Relaxed structures: TaW3Si8

In TaW3Si8, one Si atom in 16 (next to 5 Si, 1 Ta and 4 W) was replaced by Al, As or Bi. All runs used one cell of 24 atoms, in which the atoms and the lattice relaxed.

Al substituting for Si (next to 5 Si, 1 Ta and 4 W) in TaW3Si8 (Fmmm), 1 in 16, relaxed in PBE:
24
Lattice="0 4.584 4.5828 0 4.593 -4.5941 -7.9935 2.292 2.2914" pbc="T T T"
Si -1.339 4.6 -2.299
Si -1.339 2.295 0.006
Si -5.321 4.588 -0.006
Si -2.688 4.588 -0.006
Si -6.651 6.879 -0.011
W -4.018 6.882 0.023
Si -1.339 6.882 -0.017
W -7.98 2.292 2.291
Si -5.276 2.292 2.291
Al -2.657 2.292 2.291
Si -6.651 4.583 2.284
W -4.018 4.618 2.288
Si -1.339 4.577 2.287
W -7.992 6.88 2.286
Si -5.321 6.88 2.286
Si -2.672 6.88 2.286
Ta -0.008 6.88 2.286
W -4.018 9.143 2.284
Si -6.651 9.178 2.287
W -4.018 6.879 4.549
Ta -7.963 4.584 4.583
Si -5.317 4.584 4.583
Si -2.687 4.584 4.583
Si -6.651 6.882 4.583

Al substituting for Si (next to 5 Si, 1 Ta and 4 W) in TaW3Si8 (Fmmm), 1 in 16, relaxed in r2SCAN:
24
Lattice="0 4.5586 4.5574 0 4.5675 -4.5686 -7.9332 2.2793 2.2787" pbc="T T T"
Si -1.328 4.575 -2.286
Si -1.328 2.283 0.006
Si -5.279 4.563 -0.006
Si -2.671 4.563 -0.006
Si -6.602 6.84 -0.011
W -3.987 6.844 0.022
Si -1.328 6.843 -0.018
W -7.92 2.279 2.279
Si -5.237 2.279 2.279
Al -2.64 2.279 2.279
Si -6.602 4.559 2.272
W -3.987 4.591 2.275
Si -1.328 4.551 2.275
W -7.931 6.842 2.273
Si -5.276 6.842 2.273
Si -2.654 6.842 2.273
Ta -0.008 6.842 2.273
Si -6.602 9.126 2.275
W -3.987 9.093 2.271
W -3.987 6.841 4.524
Ta -7.902 4.559 4.557
Si -5.275 4.559 4.557
Si -2.67 4.559 4.557
Si -6.602 6.844 4.557

As substituting for Si (next to 5 Si, 1 Ta and 4 W) in TaW3Si8 (Fmmm), 1 in 16, relaxed in PBE:
24
Lattice="0 4.6041 4.6029 0 4.5973 -4.5985 -7.9565 2.302 2.3015" pbc="T T T"
Si -1.304 4.548 -2.299
Si -1.304 2.3 -0.05
Ta -7.938 4.601 0.002
Si -5.288 4.601 0.002
Si -2.671 4.601 0.002
W -0.006 4.601 0.002
Si -6.628 6.906 0.009
W -3.981 6.901 0.007
Si -1.304 6.902 0.055
Si -5.348 2.302 2.301
As -2.67 2.302 2.301
Si -6.628 4.608 2.307
W -3.981 4.606 2.303
Si -1.304 4.654 2.303
Si -5.3 6.903 2.304
Si -2.675 6.903 2.304
Si -6.628 9.198 2.3
W -3.981 9.2 2.305
Ta -7.955 4.604 4.603
Si -5.294 4.604 4.603
Si -2.673 4.604 4.603
W -0.01 4.604 4.603
Si -6.628 6.9 4.599
W -3.981 6.905 4.601

As substituting for Si (next to 5 Si, 1 Ta and 4 W) in TaW3Si8 (Fmmm), 1 in 16, relaxed in r2SCAN:
24
Lattice="0 4.5791 4.578 0 4.5728 -4.574 -7.8912 2.2895 2.289" pbc="T T T"
Si -1.292 4.521 -2.287
Si -1.292 2.287 -0.052
Ta -7.873 4.576 0.002
Si -5.243 4.576 0.002
Si -2.651 4.576 0.002
W -0.006 4.576 0.002
Si -6.575 6.869 0.008
W -3.947 6.864 0.005
Si -1.292 6.865 0.056
Si -5.304 2.29 2.289
As -2.65 2.29 2.289
Ta 0 2.29 2.289
Si -6.575 4.583 2.295
W -3.947 4.58 2.29
Si -1.292 4.63 2.291
Si -5.254 6.866 2.291
Si -2.654 6.866 2.291
Si -6.575 9.148 2.287
W -3.947 9.151 2.292
Si -5.249 4.579 4.578
Si -2.653 4.579 4.578
W -0.01 4.579 4.578
Si -6.575 6.862 4.574
W -3.947 6.867 4.577

Bi substituting for Si (next to 5 Si, 1 Ta and 4 W) in TaW3Si8 (Fmmm), 1 in 16, relaxed in PBE:
24
Lattice="0 4.6496 4.6484 0 4.6439 -4.645 -8.0561 2.3248 2.3242" pbc="T T T"
Si -1.276 4.537 -2.322
Si -1.276 2.323 -0.107
Ta -8.015 4.647 0.002
Si -5.359 4.647 0.002
Si -2.73 4.647 0.002
W -0.023 4.647 0.002
Si -6.705 6.973 0.015
W -4.077 6.969 0.072
Si -1.276 6.97 0.11
Si -5.453 2.325 2.324
Bi -2.666 2.325 2.324
Si -6.705 4.66 2.328
W -4.077 4.718 2.324
Si -1.276 4.756 2.325
Si -5.403 6.972 2.326
Si -2.721 6.972 2.326
W -4.077 9.225 2.328
Si -6.705 9.283 2.324
Ta -7.977 4.65 4.648
Si -5.356 4.65 4.648
Si -2.732 4.65 4.648
W -0.005 4.65 4.648
Si -6.705 6.97 4.637
W -4.077 6.974 4.58

Bi substituting for Si (next to 5 Si, 1 Ta and 4 W) in TaW3Si8 (Fmmm), 1 in 16, relaxed in r2SCAN:
24
Lattice="0 4.6243 4.6232 0 4.6187 -4.6199 -7.9882 2.3122 2.3116" pbc="T T T"
Si -1.264 4.512 -2.309
Si -1.264 2.311 -0.107
Ta -7.95 4.622 0.002
Si -5.313 4.622 0.002
Si -2.71 4.622 0.002
W -0.02 4.622 0.002
Si -6.651 6.935 0.015
W -4.041 6.931 0.068
Si -1.264 6.933 0.11
Si -5.407 2.312 2.312
Bi -2.643 2.312 2.312
Si -6.651 4.636 2.315
W -4.041 4.688 2.311
Si -1.264 4.731 2.313
Si -5.351 6.934 2.313
Si -2.7 6.934 2.313
Si -6.651 9.232 2.312
W -4.041 9.179 2.315
Ta -7.914 4.624 4.623
Si -5.311 4.624 4.623
Si -2.712 4.624 4.623
W -0.004 4.624 4.623
Si -6.651 6.933 4.611
W -4.041 6.936 4.559
